Relaxed structures: Li3NbO4

Films of Li3NbO4 with (100) faces were cut to different thicknesses. Each has the bulk's composition, and bare surfaces. The in-plane lattice was held at the bulk's, and all atoms relaxed.

Li3NbO4 (I4/mmm), relaxed in HSE06:
{"group": "I4/mmm", "cell": {"a": 4.088, "c": 8.525}, "sites": [["Li", "2a", 0, 0, 0], ["Li", "4d", 0, 0.5, 0.25], ["Nb", "2b", 0, 0, 0.5], ["O", "4c", 0, 0.5, 0], ["O", "4e", 0, 0, 0.2778]]}

Li3NbO4 (I4/mmm), relaxed in r2SCAN+D3(BJ):
{"group": "I4/mmm", "cell": {"a": 4.092, "c": 8.331}, "sites": [["Li", "2a", 0, 0, 0], ["Li", "4d", 0, 0.5, 0.25], ["Nb", "2b", 0, 0, 0.5], ["O", "4c", 0, 0.5, 0], ["O", "4e", 0, 0, 0.271]]}

The (100) surface of Li3NbO4 (I4/mmm), 4.1 Å film, relaxed in HSE06:
16
Lattice="4.0872 0 0 0 8.535 0 0 0 15.0481" pbc="T T F"
O 2.044 1.71 6.018
O 2.044 6.826 6.018
Li 0 2.028 6.071
Li 0 6.507 6.071
Li 2.044 4.268 6.276
O 0 4.268 6.42
O 0 0 6.758
Nb 2.044 0 6.76
Nb 0 4.268 8.288
O 2.044 4.268 8.29
O 2.044 0 8.628
Li 0 0 8.772
Li 2.044 2.24 8.978
O 0 2.558 9.031
O 0 5.977 9.031
Li 2.044 6.295 8.978

The (100) surface of Li3NbO4 (I4/mmm), 4.1 Å film, relaxed in PBEsol:
16
Lattice="4.0963 0 0 0 8.4397 0 0 0 15.0481" pbc="T T F"
O 2.048 1.738 6.056
Li 0 2.026 6.124
Li 0 6.413 6.124
O 2.048 6.701 6.056
Li 2.048 4.22 6.263
O 0 4.22 6.404
O 0 0 6.749
Nb 2.048 0 6.771
Nb 0 4.22 8.277
O 2.048 4.22 8.299
O 2.048 0 8.644
Li 0 0 8.785
Li 2.048 2.194 8.924
Li 2.048 6.246 8.924
O 0 2.482 8.992
O 0 5.958 8.992

The (100) surface of Li3NbO4 (I4/mmm), 4.1 Å film, relaxed in r2SCAN:
16
Lattice="4.1056 0 0 0 8.4562 0 0 0 15.0481" pbc="T T F"
O 2.053 1.734 6.033
O 2.053 6.723 6.033
Li 0 2.036 6.083
Li 0 6.42 6.083
Li 2.053 4.228 6.263
O 0 4.228 6.413
O 0 0 6.745
Nb 2.053 0 6.759
Nb 0 4.228 8.29
O 2.053 4.228 8.303
O 2.053 0 8.635
Li 0 0 8.785
Li 2.053 2.192 8.965
O 0 2.495 9.015
O 0 5.962 9.015
Li 2.053 6.264 8.965

The (100) surface of Li3NbO4 (I4/mmm), 4.1 Å film, relaxed in r2SCAN+D3(BJ):
16
Lattice="4.0921 0 0 0 8.3322 0 0 0 15.0481" pbc="T T F"
O 2.046 1.728 6
Li 0 2.035 6.047
Li 0 6.297 6.047
O 2.046 6.604 6
Li 2.046 4.166 6.275
O 0 4.166 6.432
O 0 0 6.726
Nb 2.046 0 6.736
Nb 0 4.166 8.312
O 2.046 4.166 8.322
O 2.046 0 8.616
Li 0 0 8.773
Li 2.046 2.131 9.001
O 0 2.438 9.048
O 0 5.895 9.048
Li 2.046 6.201 9.001

The (100) surface of Li3NbO4 (I4/mmm), 6.1 Å film, relaxed in HSE06:
24
Lattice="4.0872 0 0 0 8.535 0 0 0 17.0963" pbc="T T F"
O 2.044 1.722 5.952
O 2.044 6.813 5.952
Li 2.044 4.268 6.274
Li 0 2.24 6.414
Li 0 6.295 6.414
Nb 2.044 0 6.575
O 0 4.268 6.582
O 0 0 6.651
Li 0 0 8.548
O 2.044 0 8.548
O 0 2.312 8.548
Li 2.044 2.28 8.548
Nb 0 4.268 8.548
O 2.044 4.268 8.548
O 0 6.223 8.548
Li 2.044 6.255 8.548
O 0 0 10.445
Nb 2.044 0 10.521
O 0 4.268 10.514
Li 0 2.24 10.683
Li 0 6.295 10.683
Li 2.044 4.268 10.822
O 2.044 1.722 11.144
O 2.044 6.813 11.144

The (100) surface of Li3NbO4 (I4/mmm), 6.1 Å film, relaxed in PBEsol:
24
Lattice="4.0963 0 0 0 8.4397 0 0 0 17.0963" pbc="T T F"
O 2.048 1.737 5.949
O 2.048 6.702 5.949
Li 2.048 4.22 6.265
Li 0 2.212 6.409
Li 0 6.227 6.409
O 0 0 6.631
Nb 2.048 0 6.574
O 0 4.22 6.574
Li 0 0 8.548
O 2.048 0 8.548
Li 2.048 2.244 8.548
O 0 2.252 8.548
Nb 0 4.22 8.548
O 2.048 4.22 8.548
O 0 6.188 8.548
Li 2.048 6.195 8.548
O 0 0 10.465
Nb 2.048 0 10.523
O 0 4.22 10.523
Li 0 2.212 10.687
Li 0 6.227 10.687
Li 2.048 4.22 10.831
O 2.048 1.737 11.147
O 2.048 6.702 11.147

The (100) surface of Li3NbO4 (I4/mmm), 6.1 Å film, relaxed in r2SCAN:
24
Lattice="4.1056 0 0 0 8.4562 0 0 0 17.0963" pbc="T T F"
O 2.053 1.742 5.955
O 2.053 6.715 5.955
Li 2.053 4.228 6.25
Li 0 2.221 6.405
Li 0 6.235 6.405
O 0 0 6.63
Nb 2.053 0 6.569
O 0 4.228 6.572
Li 0 0 8.548
O 2.053 0 8.548
Li 2.053 2.249 8.548
O 0 2.259 8.548
Nb 0 4.228 8.548
O 2.053 4.228 8.548
O 0 6.197 8.548
Li 2.053 6.207 8.548
O 0 0 10.467
Nb 2.053 0 10.528
O 0 4.228 10.524
Li 0 2.221 10.692
Li 0 6.235 10.692
Li 2.053 4.228 10.847
O 2.053 1.742 11.141
O 2.053 6.715 11.141

The (100) surface of Li3NbO4 (I4/mmm), 6.1 Å film, relaxed in r2SCAN+D3(BJ):
24
Lattice="4.0921 0 0 0 8.3322 0 0 0 17.0963" pbc="T T F"
O 2.046 1.74 5.953
O 2.046 6.592 5.953
Li 2.046 4.166 6.242
Li 0 2.191 6.399
Li 0 6.141 6.399
O 0 0 6.621
Nb 2.046 0 6.567
O 0 4.166 6.573
Li 0 0 8.548
O 2.046 0 8.548
O 0 2.201 8.548
Li 2.046 2.206 8.548
Nb 0 4.166 8.548
O 2.046 4.166 8.548
O 0 6.132 8.548
Li 2.046 6.127 8.548
O 0 0 10.476
Nb 2.046 0 10.529
O 0 4.166 10.523
Li 0 2.191 10.698
Li 0 6.141 10.698
Li 2.046 4.166 10.854
O 2.046 1.74 11.144
O 2.046 6.592 11.144

The (100) surface of Li3NbO4 (I4/mmm), 8.2 Å film, relaxed in HSE06:
32
Lattice="4.0872 0 0 0 8.535 0 0 0 19.1444" pbc="T T F"
O 2.044 1.732 6.002
O 2.044 6.803 6.002
Li 2.044 4.268 6.083
Li 0 2.038 6.347
Li 0 6.498 6.347
O 0 4.268 6.388
O 0 0 6.666
Nb 2.044 0 6.661
Nb 0 4.268 8.223
O 2.044 4.268 8.422
O 0 2.374 8.497
O 0 6.161 8.497
Li 0 0 8.638
O 2.044 0 8.558
Li 2.044 2.162 8.721
Li 2.044 6.373 8.721
Li 0 2.106 10.423
Li 0 6.429 10.423
Li 2.044 4.268 10.507
O 2.044 1.893 10.648
O 0 4.268 10.586
O 2.044 6.642 10.648
O 0 0 10.722
Nb 2.044 0 10.921
Nb 0 4.268 12.483
O 2.044 4.268 12.478
O 2.044 0 12.756
Li 2.044 2.23 12.798
Li 2.044 6.305 12.798
Li 0 0 13.061
O 0 2.535 13.142
O 0 6 13.142

The (100) surface of Li3NbO4 (I4/mmm), 8.2 Å film, relaxed in PBEsol:
32
Lattice="4.0963 0 0 0 8.4397 0 0 0 19.1444" pbc="T T F"
O 2.048 1.755 6.018
O 2.048 6.685 6.018
Li 2.048 4.22 6.099
Li 0 2.037 6.346
Li 0 6.403 6.346
O 0 4.22 6.385
O 0 0 6.645
Nb 2.048 0 6.663
Nb 0 4.22 8.234
O 2.048 4.22 8.422
O 0 2.314 8.501
O 0 6.126 8.501
Li 0 0 8.635
O 2.048 0 8.566
Li 2.048 2.136 8.702
Li 2.048 6.303 8.702
Li 0 2.084 10.443
Li 0 6.356 10.443
Li 2.048 4.22 10.51
O 2.048 1.906 10.644
O 0 4.22 10.578
O 2.048 6.534 10.644
O 0 0 10.723
Nb 2.048 0 10.911
Nb 0 4.22 12.481
O 2.048 4.22 12.499
O 2.048 0 12.76
Li 2.048 2.183 12.798
Li 2.048 6.257 12.798
Li 0 0 13.046
O 0 2.465 13.126
O 0 5.975 13.126

The (100) surface of Li3NbO4 (I4/mmm), 8.2 Å film, relaxed in r2SCAN:
32
Lattice="4.1056 0 0 0 8.4562 0 0 0 19.1444" pbc="T T F"
O 2.053 1.757 6.002
O 2.053 6.699 6.002
Li 2.053 4.228 6.061
Li 0 2.04 6.324
Li 0 6.416 6.324
O 0 4.228 6.377
O 0 0 6.631
Nb 2.053 0 6.645
Nb 0 4.228 8.224
O 2.053 4.228 8.428
O 2.053 0 8.548
O 0 2.323 8.497
O 0 6.133 8.497
Li 0 0 8.627
Li 2.053 2.139 8.709
Li 2.053 6.318 8.709
Li 0 2.089 10.435
Li 0 6.367 10.435
Li 2.053 4.228 10.518
O 2.053 1.905 10.647
O 0 4.228 10.596
O 2.053 6.551 10.647
O 0 0 10.717
Nb 2.053 0 10.92
Nb 0 4.228 12.499
O 2.053 4.228 12.514
O 2.053 0 12.768
Li 2.053 2.188 12.821
Li 2.053 6.268 12.821
Li 0 0 13.084
O 0 2.471 13.142
O 0 5.985 13.142

The (100) surface of Li3NbO4 (I4/mmm), 8.2 Å film, relaxed in r2SCAN+D3(BJ):
32
Lattice="4.0921 0 0 0 8.3322 0 0 0 19.1444" pbc="T T F"
O 2.046 1.759 6
O 2.046 6.573 6
Li 2.046 4.166 6.061
Li 0 2.028 6.313
Li 0 6.304 6.313
O 0 4.166 6.384
O 0 0 6.614
Nb 2.046 0 6.64
Nb 0 4.166 8.231
O 2.046 4.166 8.438
O 2.046 0 8.542
O 0 2.263 8.5
O 0 6.069 8.5
Li 0 0 8.621
Li 2.046 2.103 8.712
Li 2.046 6.23 8.712
Li 0 2.063 10.432
Li 0 6.269 10.432
Li 2.046 4.166 10.524
O 2.046 1.903 10.644
O 0 4.166 10.602
O 2.046 6.43 10.644
O 0 0 10.706
Nb 2.046 0 10.913
Nb 0 4.166 12.504
O 2.046 4.166 12.53
O 2.046 0 12.761
Li 2.046 2.138 12.831
Li 2.046 6.194 12.831
Li 0 0 13.084
O 0 2.407 13.145
O 0 5.925 13.145

The (100) surface of Li3NbO4 (I4/mmm), 10.2 Å film, relaxed in HSE06:
40
Lattice="4.0872 0 0 0 8.535 0 0 0 21.1925" pbc="T T F"
O 2.044 1.694 5.91
O 2.044 6.841 5.91
Li 2.044 4.268 6.204
Li 0 2.14 6.399
Li 0 6.395 6.399
O 0 4.268 6.513
Nb 2.044 0 6.598
O 0 0 6.687
Nb 0 4.268 8.4
O 0 2.344 8.494
O 2.044 4.268 8.504
O 0 6.191 8.494
Li 0 0 8.588
O 2.044 0 8.569
Li 2.044 2.239 8.714
Li 2.044 6.296 8.714
O 0 0 10.596
Nb 2.044 0 10.596
O 2.044 1.895 10.596
Li 0 2.258 10.596
O 0 4.268 10.596
Li 2.044 4.268 10.596
Li 0 6.277 10.596
O 2.044 6.64 10.596
Li 2.044 2.239 12.478
Li 2.044 6.296 12.478
Li 0 0 12.605
O 2.044 0 12.624
O 0 2.344 12.699
O 2.044 4.268 12.688
O 0 6.191 12.699
Nb 0 4.268 12.792
O 0 0 14.505
Nb 2.044 0 14.595
O 0 4.268 14.68
Li 0 2.14 14.794
Li 0 6.395 14.794
Li 2.044 4.268 14.989
O 2.044 1.694 15.283
O 2.044 6.841 15.283

The (100) surface of Li3NbO4 (I4/mmm), 10.2 Å film, relaxed in PBEsol:
40
Lattice="4.0963 0 0 0 8.4397 0 0 0 21.1925" pbc="T T F"
O 2.048 1.715 5.912
O 2.048 6.725 5.912
Li 2.048 4.22 6.204
Li 0 2.13 6.389
Li 0 6.31 6.389
O 0 4.22 6.506
Nb 2.048 0 6.593
O 0 0 6.661
Nb 0 4.22 8.408
O 0 2.282 8.496
O 2.048 4.22 8.499
O 0 6.158 8.496
Li 0 0 8.581
O 2.048 0 8.563
Li 2.048 2.203 8.692
Li 2.048 6.237 8.692
O 0 0 10.596
Nb 2.048 0 10.596
O 2.048 1.908 10.596
Li 0 2.218 10.596
O 0 4.22 10.596
Li 2.048 4.22 10.596
Li 0 6.222 10.596
O 2.048 6.532 10.596
Li 2.048 2.203 12.501
Li 2.048 6.237 12.501
Li 0 0 12.612
O 2.048 0 12.63
O 0 2.282 12.697
O 2.048 4.22 12.693
O 0 6.158 12.697
Nb 0 4.22 12.785
O 0 0 14.532
Nb 2.048 0 14.599
O 0 4.22 14.687
Li 0 2.13 14.803
Li 0 6.31 14.803
Li 2.048 4.22 14.989
O 2.048 1.715 15.28
O 2.048 6.725 15.28

The (100) surface of Li3NbO4 (I4/mmm), 10.2 Å film, relaxed in r2SCAN:
40
Lattice="4.1056 0 0 0 8.4562 0 0 0 21.1925" pbc="T T F"
O 2.053 1.718 5.908
O 2.053 6.738 5.908
Li 2.053 4.228 6.174
Li 0 2.135 6.378
Li 0 6.321 6.378
O 0 4.228 6.498
Nb 2.053 0 6.583
O 0 0 6.653
Nb 0 4.228 8.399
O 0 2.289 8.49
O 2.053 4.228 8.499
O 0 6.167 8.49
Li 0 0 8.574
O 2.053 0 8.557
Li 2.053 2.209 8.695
Li 2.053 6.247 8.695
O 0 0 10.596
Nb 2.053 0 10.596
O 2.053 1.907 10.596
Li 0 2.225 10.596
O 0 4.228 10.596
Li 2.053 4.228 10.596
Li 0 6.231 10.596
O 2.053 6.549 10.596
Li 2.053 2.209 12.498
Li 2.053 6.247 12.498
Li 0 0 12.619
O 2.053 0 12.636
O 0 2.289 12.703
O 2.053 4.228 12.694
O 0 6.167 12.703
Nb 0 4.228 12.793
O 0 0 14.54
Nb 2.053 0 14.61
O 0 4.228 14.695
Li 0 2.135 14.815
Li 0 6.321 14.815
Li 2.053 4.228 15.018
O 2.053 1.718 15.284
O 2.053 6.738 15.284

The (100) surface of Li3NbO4 (I4/mmm), 10.2 Å film, relaxed in r2SCAN+D3(BJ):
40
Lattice="4.0921 0 0 0 8.3322 0 0 0 21.1925" pbc="T T F"
O 2.046 1.721 5.917
O 2.046 6.611 5.917
Li 2.046 4.166 6.175
Li 0 2.115 6.38
Li 0 6.217 6.38
O 0 4.166 6.508
O 0 0 6.645
Nb 2.046 0 6.585
Nb 0 4.166 8.409
O 0 2.23 8.497
O 2.046 4.166 8.507
O 0 6.102 8.497
Li 0 0 8.574
O 2.046 0 8.558
Li 2.046 2.168 8.696
Li 2.046 6.164 8.696
O 0 0 10.596
Nb 2.046 0 10.596
O 2.046 1.903 10.596
Li 0 2.185 10.596
O 0 4.166 10.596
Li 2.046 4.166 10.596
Li 0 6.147 10.596
O 2.046 6.429 10.596
Li 2.046 2.168 12.497
Li 2.046 6.164 12.497
Li 0 0 12.618
O 2.046 0 12.635
O 0 2.23 12.695
O 2.046 4.166 12.686
O 0 6.102 12.695
Nb 0 4.166 12.784
O 0 0 14.547
Nb 2.046 0 14.607
O 0 4.166 14.685
Li 0 2.115 14.812
Li 0 6.217 14.812
Li 2.046 4.166 15.018
O 2.046 1.721 15.276
O 2.046 6.611 15.276
